Crystal record: V3Fe3Co2 (P-4m2)

V3Fe3Co2 was built from Mn3Fe3Co2 (P-4m2; itself made from Fe3Co by substitution) by replacing Mn by V.

How was it computed?
PBEsol: plane-wave DFT (our DFT code), gave the structure
PET-OMat-S: machine-learned potential, relaxed for itself
LDA: plane-wave DFT (VASP), at the PBEsol geometry

Computing times, on virtual CPUs of a shared Intel Xeon (Granite Rapids) server
Method | k-points | One run
PBEsol (our DFT code) | 9×9×7 | 2.5 min on 4 CPUs
LDA (VASP) | 9×9×7 | not given
PET-OMat-S | n/a | under 1 s on 1 CPU
One run is the wall time to compute the 8-atom cell from scratch, at fixed geometry with those k-points, plus any analysis of its bands, orbitals and charges, which differs between methods.

The density of states is a broadened average over interpolated bands, and can be 20% or more from the value at the Fermi level itself. Bulk V3Fe3Co2 was computed with parallel spins. At its relaxed geometry under PBEsol, one antiparallel start ends about 80 meV per magnetic atom higher, and no other order was tried.

Where are the atoms?
data_V3Fe3Co2
_symmetry_space_group_name_H-M 'P-4m2'
_symmetry_Int_Tables_number 115
_cell_length_a 4.014
_cell_length_b 4.014
_cell_length_c 5.642
_cell_angle_alpha 90
_cell_angle_beta 90
_cell_angle_gamma 90
loop_
_atom_site_label
_atom_site_fract_x
_atom_site_fract_y
_atom_site_fract_z
V1 0.5 0.5 0
V2 0 0.5 0.2593
Fe1 0.5 0 0.2465
Fe2 0.5 0.5 0.5
Co1 0 0 0
Co2 0 0 0.5

What is known of its stability?
At 0 K, PET-OMat-S finds no imaginary vibration in a supercell of 64 atoms.

What does the calculation predict?
Property | PBEsol | PET-OMat-S | LDA
Formation energy (eV/atom) | −0.096 | −0.078 | n/a
Spin moment per atom (μB) | 1.03 | n/a | 0.96
Volume per atom (Å³) | 11.36 | 11.84 | n/a
Bulk modulus (GPa) | n/a | 193 | n/a
Density of states at E_F (states/eV per atom) | 0.84 | n/a | 1.18

It has no band gap in PBEsol, and the states at the Fermi level are mainly V d, Fe d and Co d.